Relaxed structures: TiTaSi4

In TiTaSi4, one Si atom in 20 (site 1 of 4) was replaced by Al or Sn. All runs used one cell of 30 atoms, in which the atoms and the lattice relaxed.

TiTaSi4 (C2), relaxed in PBEsol (VASP):
{"group": "C2", "cell": {"a": 3.529, "b": 13.587, "c": 3.571, "beta": 90.11}, "sites": [["Si", "2a", 0, 0.2533, 0], ["Si", "2a", 0, 0.5543, 0], ["Si", "2b", 0, 0.4351, 0.5], ["Si", "2b", 0, 0.7542, 0.5], ["Ta", "2b", 0, 0.1066, 0.5], ["Ti", "2a", 0, 0.8964, 0]]}

Al substituting for Si (site 1 of 4) in TiTaSi4 (C2), 1 in 20, relaxed in PBEsol (VASP):
30
Lattice="-3.599 -1.7622 -6.75 3.599 1.7622 -6.75 3.6021 -7.0551 0" pbc="T T T"
Ta 1.792 -3.523 -12.064
Si 3.593 -7.054 -10.065
Si 1.797 -5.289 -10.072
Si -0.006 -3.526 -10.082
Si 3.601 -3.528 -10.086
Si 1.798 -1.767 -10.034
Ti 0.002 -5.29 -8.129
Ti 3.535 -5.248 -8.133
Ti -0.068 -1.797 -8.131
Ti 3.667 -1.808 -8.133
Al 1.8 -0.001 -7.79
Si 1.802 -7.038 -7.611
Si 5.416 -3.562 -7.615
Si -1.799 -3.543 -7.611
Si 1.785 -3.494 -7.615
Si 0.021 -0.005 -6.055
Si 3.578 0.004 -6.055
Si 0.008 -7.053 -5.998
Si -0.004 -3.528 -5.998
Si 3.601 -3.528 -6.012
Ta 1.811 -5.296 -5.314
Ta 5.398 -5.286 -5.317
Ta -1.799 -1.763 -5.298
Ta 1.804 -1.771 -5.317
Si 1.804 -7.051 -3.284
Si 3.609 -5.293 -3.332
Si 1.806 -3.53 -3.322
Si 0.01 -1.764 -3.315
Si 1.8 -0.001 -3.328
Ti 0.068 0.034 -1.381

Sn substituting for Si (site 1 of 4) in TiTaSi4 (C2), 1 in 20, relaxed in PBEsol (VASP):
30
Lattice="-3.6017 -1.771 -6.8554 3.6017 1.771 -6.8554 3.6084 -7.0976 0" pbc="T T T"
Ta 1.816 -3.569 -12.251
Si -0.015 -3.561 -10.252
Si 3.606 -3.55 -10.261
Si 3.581 -7.088 -10.246
Si 1.799 -5.31 -10.238
Si 1.798 -1.806 -10.228
Ti 0.004 -5.321 -8.277
Ti 3.519 -5.249 -8.302
Ti 3.693 -1.852 -8.302
Ti -0.104 -1.83 -8.304
Sn 1.802 -0.001 -7.837
Si 1.831 -7.067 -7.709
Si -1.823 -3.576 -7.709
Si 5.437 -3.587 -7.74
Si 1.775 -3.514 -7.74
Si 0.02 -7.098 -6.117
Si 3.606 -3.55 -6.136
Si -0.012 -3.544 -6.117
Si 3.568 -7.089 -6.001
Si 3.643 -0.011 -6.001
Ta 1.794 -5.302 -5.396
Ta 5.417 -5.3 -5.379
Ta -1.8 -1.772 -5.355
Ta 1.795 -1.8 -5.379
Si 1.812 -7.065 -3.372
Si 3.625 -5.31 -3.397
Si 1.811 -3.561 -3.382
Si 0.029 -1.783 -3.39
Si 1.802 -0.001 -3.397
Ti 3.714 -7.042 -1.448
